Relaxed structures: Al2B2N2AsP

Shear strain was applied to Al2B2N2AsP between [11-20] and [0001]. The strain is the decrease of the right angle between them, in hundredths of a radian. Only the atoms relaxed in the strained cells.

Al2B2N2AsP (P-6m2), relaxed in PBE+D3(BJ) (VASP):
{"group": "P-6m2", "cell": {"a": 3.206, "c": 13.038}, "sites": [["Al", "2i", "2/3", "1/3", 0.2491], ["As", "1b", 0, 0, 0.5], ["B", "1e", "2/3", "1/3", 0], ["B", "1f", "2/3", "1/3", 0.5], ["N", "2h", "1/3", "2/3", 0.2492], ["P", "1a", 0, 0, 0]]}

Al2B2N2AsP (P-6m2), +1.2% shear strain between [11-20] and [0001], relaxed in PBE+D3(BJ) (VASP):
{"group": "C2", "cell": {"a": 3.206, "b": 5.553, "c": 13.04, "beta": 90.69}, "sites": [["Al", "4c", 0.0007, 0, 0.251], ["As", "2a", 0, 0.3334, 0], ["B", "2a", 0, 0, 0], ["B", "2b", 0, 0, 0.5], ["N", "4c", 0.0006, 0.6666, 0.2508], ["P", "2b", 0, 0.3334, 0.5]]}

Al2B2N2AsP (P-6m2), +2.4% shear strain between [11-20] and [0001], relaxed in PBE+D3(BJ) (VASP):
{"group": "C2", "cell": {"a": 3.206, "b": 5.553, "c": 13.041, "beta": 91.38}, "sites": [["Al", "4c", 0.0013, 0.9999, 0.251], ["As", "2a", 0, 0.3334, 0], ["B", "2a", 0, 0, 0], ["B", "2b", 0, 0.0001, 0.5], ["N", "4c", 0.0013, 0.6666, 0.2508], ["P", "2b", 0, 0.3335, 0.5]]}

Al2B2N2AsP (P-6m2), +3.6% shear strain between [11-20] and [0001], relaxed in PBE+D3(BJ) (VASP):
{"group": "C2", "cell": {"a": 3.207, "b": 5.553, "c": 13.042, "beta": 92.06}, "sites": [["Al", "4c", 0.0019, 0.9999, 0.251], ["As", "2a", 0, 0.3334, 0], ["B", "2a", 0, 0, 0], ["B", "2b", 0, 0.0003, 0.5], ["N", "4c", 0.0019, 0.6665, 0.2508], ["P", "2b", 0, 0.3336, 0.5]]}
